Monoclinic Y2ScGaC2O2 from first principles

Y2ScGaC2O2 was modelled from YAlCO (R-3m) by replacing Al by Sc, then replacing 50% of the Sc by Ga in an ordered pattern.

We optimised the atoms and lattice with plane-wave r2SCAN in VASP, keeping the symmetry. We then ran the hybrid HSE06 (VASP) on the result. For comparison we relaxed it with PBEsol (VASP).

Computing times, on virtual CPUs of a shared Intel Xeon server
Method | k-points | One run
r2SCAN (VASP) | 7×4×2 | 4.1 min on 6 CPUs
PBEsol (VASP) | 7×4×2 | 3.9 min on 2 CPUs
revTPSS (VASP) | 7×4×2 | 5.9 min on 4 CPUs
mBEEF (VASP) | 7×4×2 | 4.7 min on 4 CPUs
HSE06 (VASP) | 4×2×1 | 5.7 min on 16 CPUs
HSE12 (VASP) | 4×2×1 | 7 min on 16 CPUs
One run is the wall time to compute the 16-atom cell from scratch, at fixed geometry with those k-points, plus any analysis of its bands, orbitals and charges, which differs between methods.

The formation energy's elemental references include diamond-cubic C.

Monoclinic, P2/m (No. 10), with a = 6.048 Å, b = 3.514 Å, c = 11.229 Å, β = 100.4°
C 2m (0.118, 0, 0.3575), 2n (0.621, 1/2, 0.3552)
O 2m (0.699, 0, 0.1033), 2n (0.197, 1/2, 0.0894)
Ga 2m (0.237, 0, 0.7109)
Sc 2n (0.254, 1/2, 0.2717)
Y 1a (0, 0, 0), 1e (1/2, 1/2, 0), 1f (0, 1/2, 1/2), 1g (1/2, 0, 1/2)

Sc has 3 C at 2.23 to 2.25 and 1 O at 2.01 Å; Ga has 3 C at 2.15 and 1 O at 2.05 Å.

Property | r2SCAN | HSE06 | PBEsol
Band gap (eV) | 0.74 | 1.17 | 0.38
Formation energy (eV/atom) | −1.783 | n/a | −1.599
Volume per atom (Å³) | 14.67 | n/a | 14.37
Harmonic-mean electron mass (m_e) | 0.398 | n/a | 0.331
Harmonic-mean hole mass (m_e) | 0.64 | n/a | 0.69

In r2SCAN the gap is indirect; the valence edge is mainly C p and Sc d; the conduction edge is mainly Y d and Sc d.

At 0 K, the machine-learned potential SevenNet-0 finds no imaginary vibration in a supercell of 32 atoms. Its r2SCAN energy of mixing from YScCO and YGaCO in the R-3m structure is +38 meV/atom.